Crystal record: LaY4Au (P4/mmm)

LaY4Au was derived from LaY4Ag (P4/mmm) by replacing Ag by Au.

Structure relaxed by PBEsol in a DFT program. Relaxed separately: the hybrid HSE06.

Computing times, on virtual CPUs of a shared AMD EPYC server
Method | k-points | One run
PBEsol | 10×10×3 | 34 s on 1 CPU
r2SCAN | 10×10×3 | 44 s on 1 CPU
HSE06 | 8×8×3 | 47 s on 4 CPUs
HSEsol+SOC | 8×8×3 | 2.1 min on 16 CPUs
One run is the wall time to compute the 6-atom cell from scratch, at fixed geometry with those k-points, plus any analysis of its bands, orbitals and charges, which differs between methods.

The plasma energy is the unscreened one, from the bands' slopes on the Fermi surface, which was sampled on a fine grid of its own, and not on the k-mesh. It is not the plasmon's energy, which is shifted by transitions between bands. Among metals that have been measured, Drude fits to optical data mostly come within 10% of such values for simple and noble metals. They are up to about 40% lower for transition metals and their compounds, and lower still for strongly correlated ones. The mean over directions is a root mean square. Spin-orbit coupling can matter with Au: in tests on metals with 5d elements, it lowered the plasma energy by 5% typically and 17% at most. The resistivity is only the part that phonons cause in a perfect, ordered crystal, by the Boltzmann equation with harmonic phonons and no thermal expansion. In tests, half of 74 compounds measured 1.1 to 2 times r2SCAN's value, or 1.2 to 2.1 times PBEsol's, in part from their defects. A quarter measured more, carbides often several times as much, and a few about a third less than was computed. Spin-orbit coupling is left out, and can matter with Au: in tests with Ta, W, Re, Ir and Pt, leaving it out put the resistivity 4 to 36% low. With a mean free path under about 3 nm a real metal's resistivity begins to saturate. That is left out, and may be why PBEsol puts titanium's and vanadium's about 25% high. Vanadium's is 60% high in r2SCAN, which makes its coupling too strong. The mean over directions is the inverse of the mean conductivity, and is near a polycrystal's value. HSE06 tends to make a metal's bands too wide and its moments too large, so a GGA is often nearer to measurement.

Tetragonal, P4/mmm (No. 123), with a = 3.601 Å, c = 13.295 Å
Y 2g (0, 0, 0.3723), 2h (1/2, 1/2, 0.1855)
Au 1d (1/2, 1/2, 1/2)
La 1a (0, 0, 0)

Formation energy (eV/atom): PBEsol gives −0.255, HSE06 gives −0.254
Volume per atom (Å³): PBEsol gives 28.73, HSE06 gives 31.48
Resistivity from phonons at 300 K (mean over directions), in μΩ cm: PBEsol gives 74.8
Drude plasma energy (mean over directions), in eV: PBEsol gives 3.39

It has no band gap in PBEsol, and the states at the Fermi level are mainly Y d. It has none in HSE06 or HSEsol+SOC either.

At 0 K, PBEsol finds no imaginary vibration in a supercell of 192 atoms.